Relaxed structures: BaZn2

Biaxial strain was applied to BaZn2 in the (001) plane. Positive strain is tensile. The atoms and the rest of the lattice relaxed, so that the only stress is the imposed one.

BaZn2 (Imma), -1% biaxial strain in the (001) plane, relaxed in PBE (VASP):
{"group": "Imma", "cell": {"a": 4.512, "b": 7.689, "c": 9.89}, "sites": [["Ba", "4e", 0, 0.25, 0.4412], ["Zn", "8h", 0, 0.0794, 0.8099]]}

BaZn2 (Imma), -2% biaxial strain in the (001) plane, relaxed in PBE (VASP):
{"group": "Imma", "cell": {"a": 4.467, "b": 7.611, "c": 10.029}, "sites": [["Ba", "4e", 0, 0.25, 0.4408], ["Zn", "8h", 0, 0.0786, 0.8102]]}

BaZn2 (Imma), -3% biaxial strain in the (001) plane, relaxed in PBE (VASP):
{"group": "Imma", "cell": {"a": 4.421, "b": 7.534, "c": 10.159}, "sites": [["Ba", "4e", 0, 0.25, 0.4406], ["Zn", "8h", 0, 0.0778, 0.8108]]}

BaZn2 (Imma), -3% biaxial strain in the (001) plane, other dimensions held, relaxed in PBE (VASP):
{"group": "Imma", "cell": {"a": 4.421, "b": 7.534, "c": 9.744}, "sites": [["Ba", "4e", 0, 0.25, 0.4412], ["Zn", "8h", 0, 0.0777, 0.813]]}
